Relaxed structures: W3Mo2Ni

Films of W3Mo2Ni were cut with (010) or (110) faces. Each has the bulk's composition, and bare surfaces. Indices refer to the conventional cell of the ordered crystal (Amm2). The in-plane lattice was held at the bulk's, and all atoms relaxed.

W3Mo2Ni (Amm2), relaxed in r2SCAN:
{"group": "Amm2", "cell": {"a": 4.36, "b": 3.229, "c": 12.801}, "sites": [["Mo", "2a", 0, 0, 0.3337], ["Mo", "2a", 0, 0, 0.6725], ["Ni", "2b", 0.5, 0, 0.8327], ["W", "2a", 0, 0, 0.9947], ["W", "2b", 0.5, 0, 0.1689], ["W", "2b", 0.5, 0, 0.4974]]}

W3Mo2Ni (Amm2), relaxed in PBEsol:
{"group": "Amm2", "cell": {"a": 4.328, "b": 3.221, "c": 12.73}, "sites": [["Mo", "2a", 0, 0, 0.3334], ["Mo", "2a", 0, 0, 0.6725], ["Ni", "2b", 0.5, 0, 0.8329], ["W", "2a", 0, 0, 0.9947], ["W", "2b", 0.5, 0, 0.1693], ["W", "2b", 0.5, 0, 0.4972]]}

W3Mo2Ni (Amm2), relaxed in r2SCAN+rVV10:
{"group": "Amm2", "cell": {"a": 4.347, "b": 3.222, "c": 12.769}, "sites": [["Mo", "2a", 0, 0, 0.3275], ["Mo", "2a", 0, 0, 0.6664], ["Ni", "2b", 0.5, 0, 0.1672], ["W", "2a", 0, 0, 0.0052], ["W", "2b", 0.5, 0, 0.5028], ["W", "2b", 0.5, 0, 0.8309]]}

The (010) surface of W3Mo2Ni (Amm2), 9.7 Å film, relaxed in r2SCAN:
36
Lattice="4.3597 0 0 0 12.8 0 0 0 21.0563" pbc="T T F"
Mo 0 2.132 6.554
Mo 0 10.624 6.627
W 2.18 0.477 6.676
W 2.18 3.867 6.698
W 0 6.433 6.656
Ni 2.18 8.509 6.767
W 2.18 6.338 8.018
Mo 0 8.538 8.022
W 2.18 10.719 7.988
W 0 0.041 8.133
Mo 0 4.201 8.144
Ni 2.18 2.158 8.397
Ni 2.18 8.531 9.56
W 0 6.424 9.714
Mo 0 10.623 9.706
W 2.18 0.039 9.801
Mo 0 2.122 9.819
W 2.18 4.224 9.837
Mo 0 8.522 11.238
W 2.18 10.624 11.219
W 0 0.024 11.342
W 2.18 6.439 11.255
Mo 0 4.223 11.351
Ni 2.18 2.131 11.496
Ni 2.18 8.558 12.66
W 0 6.441 12.923
Mo 0 10.601 12.912
Mo 0 2.138 13.034
W 2.18 12.738 13.039
W 2.18 4.319 13.068
Ni 2.18 2.109 14.289
W 0 0.033 14.4
Mo 0 4.224 14.429
W 2.18 6.877 14.38
W 2.18 10.267 14.359
Mo 0 8.532 14.503

The (010) surface of W3Mo2Ni (Amm2), 9.7 Å film, relaxed in PBEsol:
36
Lattice="4.3284 0 0 0 12.7299 0 0 0 21.0563" pbc="T T F"
Mo 0 2.114 6.549
Mo 0 10.569 6.636
W 2.164 0.423 6.666
W 2.164 3.903 6.697
W 0 6.396 6.656
Ni 2.164 8.463 6.748
W 2.164 6.296 8.023
Mo 0 8.493 8.021
W 2.164 10.672 7.998
W 0 0.064 8.147
Mo 0 4.156 8.156
Ni 2.164 2.137 8.362
Ni 2.164 8.49 9.536
W 0 6.378 9.7
Mo 0 10.577 9.694
W 2.164 0.051 9.808
Mo 0 2.113 9.837
W 2.164 4.182 9.834
W 2.164 6.416 11.248
Mo 0 8.478 11.219
W 2.164 10.547 11.222
W 0 0.013 11.357
Mo 0 4.212 11.363
Ni 2.164 2.125 11.52
Ni 2.164 8.502 12.694
W 0 6.429 12.909
Mo 0 10.521 12.9
Mo 0 2.128 13.036
W 2.164 12.661 13.033
W 2.164 4.307 13.059
Ni 2.164 2.098 14.308
W 0 0.031 14.4
Mo 0 4.204 14.421
W 2.164 6.788 14.391
W 2.164 10.267 14.359
Mo 0 8.478 14.507

The (010) surface of W3Mo2Ni (Amm2), 9.7 Å film, relaxed in r2SCAN+rVV10:
36
Lattice="4.3476 0 0 0 12.7684 0 0 0 21.0563" pbc="T T F"
Mo 0 2.129 6.549
Mo 0 10.599 6.63
W 2.174 0.466 6.675
W 2.174 3.85 6.692
W 0 6.417 6.659
Ni 2.174 8.489 6.766
W 2.174 6.325 8.026
Mo 0 8.518 8.027
W 2.174 10.693 7.996
W 0 0.046 8.137
Mo 0 4.191 8.146
Ni 2.174 2.149 8.395
Ni 2.174 8.512 9.567
W 0 6.41 9.713
Mo 0 10.599 9.705
W 2.174 0.041 9.801
Mo 0 2.119 9.82
W 2.174 4.212 9.831
Mo 0 8.503 11.237
W 2.174 10.596 11.225
W 0 0.026 11.343
W 2.174 6.425 11.255
Mo 0 4.215 11.351
Ni 2.174 2.128 11.489
Ni 2.174 8.533 12.661
W 0 6.43 12.919
Mo 0 10.575 12.91
Mo 0 2.133 13.029
W 2.174 12.709 13.03
W 2.174 4.309 13.06
Ni 2.174 2.104 14.29
W 0 0.033 14.397
Mo 0 4.215 14.426
W 2.174 6.85 14.382
W 2.174 10.234 14.364
Mo 0 8.513 14.507

The (110) surface of W3Mo2Ni (Amm2), 7.8 Å film, relaxed in r2SCAN:
36
Lattice="5.4257 0 0 0 12.8 0 0 0 19.4619" pbc="T T F"
Mo 4.567 2.107 6.632
Mo 4.4 10.634 6.628
Ni 1.915 2.156 6.742
W 1.719 6.402 6.715
W 4.458 6.409 6.698
W 1.658 10.671 6.735
Ni 0.651 8.516 7.636
W 3.411 0.032 7.738
W 0.691 0.167 7.706
W 0.776 4.15 7.712
Mo 3.373 8.535 7.735
Mo 3.498 4.203 7.8
W 5.15 10.642 9.02
Mo 2.62 2.123 9.118
W 2.502 6.446 9.121
W 5.208 6.423 9.097
Mo 2.446 10.614 9.092
Ni 5.317 2.17 9.234
Ni 4.187 8.57 10.228
W 1.577 0.046 10.341
Mo 1.459 8.523 10.344
W 4.297 0.023 10.365
Mo 1.632 4.214 10.37
W 4.354 4.242 10.442
Mo 0.706 2.135 11.727
W 0.667 6.432 11.723
Mo 0.58 10.603 11.662
Ni 3.428 2.116 11.826
W 3.387 6.567 11.756
W 3.303 10.55 11.75
W 2.36 0.002 12.747
W 2.42 4.271 12.727
Ni 2.163 8.556 12.719
W 5.046 0.009 12.764
Mo 5.104 4.234 12.834
Mo 4.937 8.507 12.83

The (110) surface of W3Mo2Ni (Amm2), 7.8 Å film, relaxed in PBEsol:
36
Lattice="5.3953 0 0 0 12.7299 0 0 0 19.4619" pbc="T T F"
Mo 4.383 10.567 6.642
Mo 4.545 2.111 6.688
W 1.711 6.366 6.722
W 4.436 6.374 6.707
W 1.65 10.607 6.745
Ni 1.909 2.14 6.761
Ni 0.626 8.464 7.614
W 3.386 0.016 7.742
W 0.682 0.161 7.719
W 0.765 4.131 7.726
Mo 3.334 8.488 7.728
Mo 3.467 4.194 7.81
W 5.126 10.57 9.027
Mo 2.642 2.115 9.126
W 2.485 6.411 9.129
W 5.175 6.402 9.107
Mo 2.437 10.558 9.099
Ni 5.353 2.162 9.246
Ni 4.098 8.527 10.216
W 1.571 0.046 10.333
Mo 1.414 8.48 10.336
W 4.276 0.038 10.355
Mo 1.619 4.193 10.363
W 4.325 4.205 10.435
Mo 0.721 2.123 11.733
W 0.67 6.381 11.72
W 3.374 6.526 11.743
W 3.291 10.496 11.736
Mo 0.588 10.559 11.652
Ni 3.429 2.099 11.848
W 2.345 0.001 12.739
W 2.405 4.242 12.717
Ni 2.146 8.505 12.701
W 5.015 0.009 12.755
Mo 5.068 4.202 12.82
Mo 4.905 8.476 12.774

The (110) surface of W3Mo2Ni (Amm2), 7.8 Å film, relaxed in r2SCAN+rVV10:
36
Lattice="5.4114 0 0 0 12.7684 0 0 0 19.4619" pbc="T T F"
Mo 4.556 2.103 6.627
Mo 4.393 10.606 6.632
Ni 1.91 2.149 6.744
W 1.716 6.39 6.716
W 4.447 6.395 6.699
W 1.658 10.641 6.737
Ni 0.652 8.496 7.647
W 3.406 0.033 7.744
W 0.693 0.164 7.71
W 0.772 4.139 7.715
Mo 3.367 8.514 7.744
Mo 3.487 4.192 7.801
W 5.14 10.614 9.026
Mo 2.61 2.119 9.12
W 2.496 6.429 9.122
W 5.194 6.408 9.098
Mo 2.444 10.59 9.096
Ni 5.299 2.164 9.229
Ni 4.18 8.548 10.233
W 1.572 0.045 10.34
Mo 1.458 8.503 10.342
W 4.285 0.024 10.364
Mo 1.624 4.205 10.366
W 4.339 4.23 10.436
Mo 0.701 2.13 11.718
W 0.662 6.417 11.718
W 3.295 10.523 11.747
Mo 0.58 10.577 11.661
Ni 3.416 2.111 11.815
W 3.375 6.549 11.752
W 2.351 0.006 12.746
W 2.41 4.257 12.725
Ni 2.158 8.534 12.718
W 5.032 0.011 12.763
Mo 5.086 4.222 12.83
Mo 4.923 8.487 12.835
